HfSn3S7Se (R3m)

This crystal was modelled from TiSn3S7Se (R3m; itself made from SnS2 by substitution) by replacing Ti by Hf.

Structure relaxed by r2SCAN in our DFT code. Also run on that structure: the hybrid HSE06 (VASP).

Computing times, on virtual CPUs of a shared AMD EPYC server
Method | k-points | One run
r2SCAN (our DFT code) | 4×4×4 | 54 s on 1 CPU
MGGAC (VASP) | 4×4×4 | not given
HSE06 (VASP) | 3×3×3 | not given
HSE12 (VASP) | 3×3×3 | not given
One run is the wall time to compute the 12-atom cell from scratch, at fixed geometry with those k-points, plus any analysis of its bands, orbitals and charges, which differs between methods.

The formation energy's elemental references include the S8 molecule. For the thermal conductivity, force constants were fitted to randomly displaced supercells, with k-meshes of their own, for the phonons' Boltzmann equation with three-phonon, four-phonon and isotope scattering. The crystal is perfect, ordered and at its 0 K volume, and conduction and scattering by electrons are left out. With r2SCAN or PBEsol, half of about 90 measured crystals came within a fifth and nine in ten within a factor of 2, not counting the softest and most anharmonic, for which no value is given. Heat that tunnels between modes is added, by Wigner's formula. A random alloy can conduct several times less than an ordered one, and tens of times less if its masses differ widely. A learned potential lacks long-range dipole forces, and is typically 10 to 25% from DFT.

The crystal is trigonal (R3m). Its primitive cell in extended XYZ format, in Å:
12
Lattice="3.7303 2.1537 6.004 -3.7303 2.1537 6.004 0 -4.3074 6.004" pbc="T T T"
S 1.797 1.038 9.754
S -1.797 1.038 9.754
S 0 -2.075 9.754
S -1.801 -1.04 12.783
S 0 0 15.709
S 1.801 -1.04 12.783
S 0 2.08 12.783
Hf 0 0 11.275
Se 0 0 6.683
Sn -1.876 -1.083 8.268
Sn 1.876 -1.083 8.268
Sn 0 2.166 8.268

Property | r2SCAN | HSE06
Band gap (eV) | 0.93 | 1.48
Formation energy (eV/atom) | −0.783 | n/a
Volume per atom (Å³) | 24.12 | n/a
Mean lattice thermal conductivity at 300 K (W/(m K)) | 3.39 | n/a

In r2SCAN the gap is indirect; the valence edge is mainly S p; the conduction edge is mainly Sn s and S p. Local-orbital LDA in the program SIESTA disagrees on the band gap, giving 0.41 eV. PBEsol in our DFT code disagrees on the band gap, giving 0.49 eV.

At 0 K, r2SCAN finds no imaginary vibration at the zone centre.